Relaxed structures: CaRuPtSi2

In CaRuPtSi2, every Ru atom was replaced by Fe, Rh or Os. Each began in the structure of CaRuPtSi2, and the atoms and the lattice relaxed within its symmetry.

CaRuPtSi2 (I-4m2), relaxed in PBEsol (VASP):
{"group": "I-4m2", "cell": {"a": 4.073, "c": 10.007}, "sites": [["Ca", "2a", 0, 0, 0], ["Pt", "2c", 0, 0.5, 0.25], ["Ru", "2d", 0, 0.5, 0.75], ["Si", "4e", 0, 0, 0.376]]}

CaRuPtSi2 (I-4m2), relaxed in LDA (GPAW):
{"group": "I-4m2", "cell": {"a": 4.045, "c": 9.939}, "sites": [["Ca", "2a", 0, 0, 0], ["Pt", "2c", 0, 0.5, 0.25], ["Ru", "2d", 0, 0.5, 0.75], ["Si", "4e", 0, 0, 0.3764]]}

CaRuPtSi2 (I-4m2), relaxed in r2SCAN+rVV10 (VASP):
{"group": "I-4m2", "cell": {"a": 4.093, "c": 10.022}, "sites": [["Ca", "2a", 0, 0, 0], ["Pt", "2c", 0, 0.5, 0.25], ["Ru", "2d", 0, 0.5, 0.75], ["Si", "4e", 0, 0, 0.3755]]}

CaRuPtSi2 (I-4m2), relaxed in TM (VASP):
{"group": "I-4m2", "cell": {"a": 4.073, "c": 9.999}, "sites": [["Ca", "2a", 0, 0, 0], ["Pt", "2c", 0, 0.5, 0.25], ["Ru", "2d", 0, 0.5, 0.75], ["Si", "4e", 0, 0, 0.3769]]}

CaFePtSi2 (I-4m2), relaxed in LDA (GPAW):
{"group": "I-4m2", "cell": {"a": 3.951, "c": 9.899}, "sites": [["Ca", "2a", 0, 0, 0], ["Fe", "2d", 0, 0.5, 0.75], ["Pt", "2c", 0, 0.5, 0.25], ["Si", "4e", 0, 0, 0.3757]]}

CaRhPtSi2 (I-4m2), relaxed in PBEsol (VASP):
{"group": "I-4m2", "cell": {"a": 4.047, "c": 10.102}, "sites": [["Ca", "2a", 0, 0, 0], ["Pt", "2c", 0, 0.5, 0.25], ["Rh", "2d", 0, 0.5, 0.75], ["Si", "4e", 0, 0, 0.3798]]}

CaRhPtSi2 (I-4m2), relaxed in LDA (GPAW):
{"group": "I-4m2", "cell": {"a": 4.021, "c": 10.037}, "sites": [["Ca", "2a", 0, 0, 0], ["Pt", "2c", 0, 0.5, 0.25], ["Rh", "2d", 0, 0.5, 0.75], ["Si", "4e", 0, 0, 0.3802]]}

CaOsPtSi2 (I-4m2), relaxed in PBEsol (VASP):
{"group": "I-4m2", "cell": {"a": 4.083, "c": 10.02}, "sites": [["Ca", "2a", 0, 0, 0], ["Os", "2d", 0, 0.5, 0.75], ["Pt", "2c", 0, 0.5, 0.25], ["Si", "4e", 0, 0, 0.3769]]}

CaOsPtSi2 (I-4m2), relaxed in LDA (GPAW):
{"group": "I-4m2", "cell": {"a": 4.052, "c": 9.955}, "sites": [["Ca", "2a", 0, 0, 0], ["Os", "2d", 0, 0.5, 0.75], ["Pt", "2c", 0, 0.5, 0.25], ["Si", "4e", 0, 0, 0.3771]]}

CaOsPtSi2 (I-4m2), relaxed in r2SCAN+rVV10 (VASP):
{"group": "I-4m2", "cell": {"a": 4.1, "c": 10.023}, "sites": [["Ca", "2a", 0, 0, 0], ["Os", "2d", 0, 0.5, 0.75], ["Pt", "2c", 0, 0.5, 0.25], ["Si", "4e", 0, 0, 0.3761]]}

CaOsPtSi2 (I-4m2), relaxed in TM (VASP):
{"group": "I-4m2", "cell": {"a": 4.077, "c": 10.013}, "sites": [["Ca", "2a", 0, 0, 0], ["Os", "2d", 0, 0.5, 0.75], ["Pt", "2c", 0, 0.5, 0.25], ["Si", "4e", 0, 0, 0.3776]]}
